Relaxed structures: MgVO3

In MgVO3, one Mg atom in 8 was replaced by Ge or Se. All runs used one cell of 40 atoms, in which the atoms and the lattice relaxed.

Ge substituting for Mg in MgVO3 (Cmcm), 1 in 8, spin-polarized, relaxed in r2SCAN:
40
Lattice="-5.2691 -0.1993 -5.209 5.2693 -0.199 -5.2091 -0.0002 -10.3138 -5.6015" pbc="T T T"
O -1.374 -10.636 -14.514
V 0.02 -6.288 -13.346
Mg -0.009 -9.862 -13.233
O 0.028 -7.925 -13.162
O 1.381 -10.444 -11.886
O 3.893 -10.444 -11.886
Mg -2.632 -6.276 -10.765
Mg 2.637 -6.157 -10.751
O -2.632 -8.233 -10.663
O 2.637 -8.09 -10.652
V -0.015 -4.753 -10.744
V -2.632 -9.888 -10.611
V 2.637 -9.724 -10.606
O 0.037 -3.115 -10.508
Mg -0.012 -1.186 -10.201
O 1.146 -5.618 -9.542
O -1.292 -5.475 -9.472
O 1.379 -10.436 -9.305
O 1.387 -0.457 -8.876
Mg -2.632 -4.586 -8.187
V -0.015 -6.089 -8.137
Ge 2.637 -4.236 -8.064
Mg 0.014 -9.663 -8.023
O -0.023 -7.725 -7.952
O -2.632 -2.668 -7.784
V -2.632 -1.03 -7.623
V 2.637 -0.964 -7.462
O 2.638 -2.575 -7.003
O -4.045 -5.234 -6.875
O -1.219 -5.233 -6.875
O 1.307 -5.206 -6.925
O 3.968 -5.206 -6.925
O -3.875 -0.303 -6.303
O -1.388 -0.303 -6.303
V 0.021 -4.554 -5.535
O -0.031 -2.915 -5.299
Mg 0.018 -0.986 -4.991
O -1.14 -5.419 -4.333
O 1.297 -5.275 -4.262
O -1.382 -0.258 -3.667

Ge substituting for Mg in MgVO3 (Cmcm), 1 in 8, spin-polarized, relaxed in PBEsol:
40
Lattice="-5.254 -0.1755 -5.1994 5.2544 -0.1751 -5.1998 -0.0002 -10.3393 -5.5431" pbc="T T T"
O -1.376 -10.627 -14.453
V 0.019 -6.25 -13.276
Mg -0.011 -9.832 -13.175
O 0.019 -7.89 -13.107
O 1.38 -10.428 -11.83
O 3.88 -10.428 -11.83
Mg -2.624 -6.271 -10.711
Mg 2.63 -6.158 -10.693
V -0.017 -4.735 -10.681
V -2.624 -9.887 -10.56
O -2.624 -8.231 -10.614
O 2.63 -8.091 -10.568
V 2.63 -9.729 -10.546
O 0.031 -3.093 -10.458
Mg -0.014 -1.153 -10.199
O 1.152 -5.579 -9.466
O -1.281 -5.463 -9.411
O 1.382 -10.451 -9.254
O 1.386 -0.401 -8.881
V -0.013 -6.075 -8.076
Mg -2.625 -4.563 -8.132
Ge 2.63 -4.253 -8.056
Mg 0.017 -9.656 -7.975
O -0.014 -7.715 -7.907
O -2.624 -2.64 -7.769
V -2.624 -0.998 -7.623
V 2.631 -0.911 -7.476
O 2.631 -2.528 -7.05
O 1.289 -5.216 -6.862
O 3.97 -5.216 -6.862
O -4.033 -5.232 -6.816
O -1.216 -5.232 -6.816
O -3.86 -0.278 -6.307
O -1.387 -0.278 -6.308
V 0.022 -4.56 -5.482
O -0.025 -2.918 -5.258
Mg 0.021 -0.977 -4.999
O -1.147 -5.403 -4.267
O 1.286 -5.288 -4.212
O -1.38 -0.225 -3.681

Se substituting for Mg in MgVO3 (Cmcm), 1 in 8, spin-polarized, relaxed in r2SCAN:
40
Lattice="-5.2706 0.021 -5.174 5.2988 -0.0505 -5.2029 0.0833 -10.1537 -5.2176" pbc="T T T"
Mg 0.057 -9.421 -12.911
O 0.23 -7.51 -12.912
V 0.132 -5.864 -12.929
O 1.425 -10.133 -11.604
O -1.054 -5.309 -11.575
O 1.388 -5.094 -11.636
Mg -2.552 -5.848 -10.4
V -2.572 -9.454 -10.312
V 2.706 -9.477 -10.339
O -2.608 -7.817 -10.341
O 2.744 -7.842 -10.335
Mg 2.729 -5.886 -10.308
V 0.075 -4.475 -10.341
O 0.022 -2.81 -10.331
Mg -0.012 -0.88 -10.305
O 1.238 -5.342 -9.07
O 1.461 -10.166 -9.023
O -1.296 -10.108 -9.034
O -3.902 -5.068 -9.046
O -1.184 -5.118 -8.995
O 1.406 -0.065 -8.963
Se 3.244 -2.876 -8.271
Mg 0.087 -9.385 -7.737
O 0.027 -7.432 -7.697
V 0.12 -5.787 -7.741
Mg -2.57 -4.315 -7.747
O -2.624 -2.37 -7.713
V -2.651 -0.732 -7.696
V 2.62 -0.722 -7.704
O 1.989 -2.286 -7.08
O -1.183 -5.086 -6.499
O 3.852 -0.05 -6.46
O 1.238 -5.259 -6.441
O -3.927 -0.029 -6.376
O -1.415 -0.013 -6.399
V 0.061 -4.451 -5.146
Mg -0.012 -0.832 -5.105
O -0.106 -2.786 -4.972
O -1.053 -5.337 -3.947
O 3.896 -0.073 -3.845

Se substituting for Mg in MgVO3 (Cmcm), 1 in 8, spin-polarized, relaxed in PBEsol:
40
Lattice="-5.2872 0.0201 -5.1612 5.299 -0.0302 -5.1732 0.0548 -10.1477 -5.1771" pbc="T T T"
Mg 0.024 -9.394 -12.842
O 0.203 -7.47 -12.807
V 0.092 -5.828 -12.841
O 1.35 -5.073 -11.572
O 1.389 -10.121 -11.535
O -1.095 -5.292 -11.527
Mg -2.606 -5.837 -10.356
V -2.609 -9.452 -10.254
V 2.678 -9.473 -10.29
O -2.648 -7.815 -10.297
O 2.702 -7.837 -10.281
V 0.047 -4.481 -10.282
O 0.005 -2.82 -10.276
Mg -0.019 -0.875 -10.27
Mg 2.692 -5.87 -10.221
O -1.324 -10.071 -8.997
O 1.213 -5.256 -9.033
O -3.949 -5.071 -8.97
O -1.231 -5.086 -8.98
O 1.395 -0.02 -8.946
Se 3.279 -2.835 -8.298
Mg 0.061 -9.363 -7.69
O 0.004 -7.42 -7.658
V 0.057 -5.771 -7.692
Mg -2.591 -4.294 -7.698
O -2.635 -2.353 -7.691
V -2.659 -0.714 -7.676
V 2.622 -0.694 -7.681
O 1.993 -2.262 -7.099
O 1.207 -5.202 -6.365
O -1.231 -5.065 -6.42
O -3.924 -0.026 -6.363
O -1.428 -0.01 -6.379
O 3.864 -0.033 -6.421
V 0.036 -4.48 -5.096
Mg -0.016 -0.849 -5.086
O -0.126 -2.811 -4.924
O -1.065 -5.394 -3.893
O 3.894 -0.051 -3.826
O 1.39 -0.016 -3.796
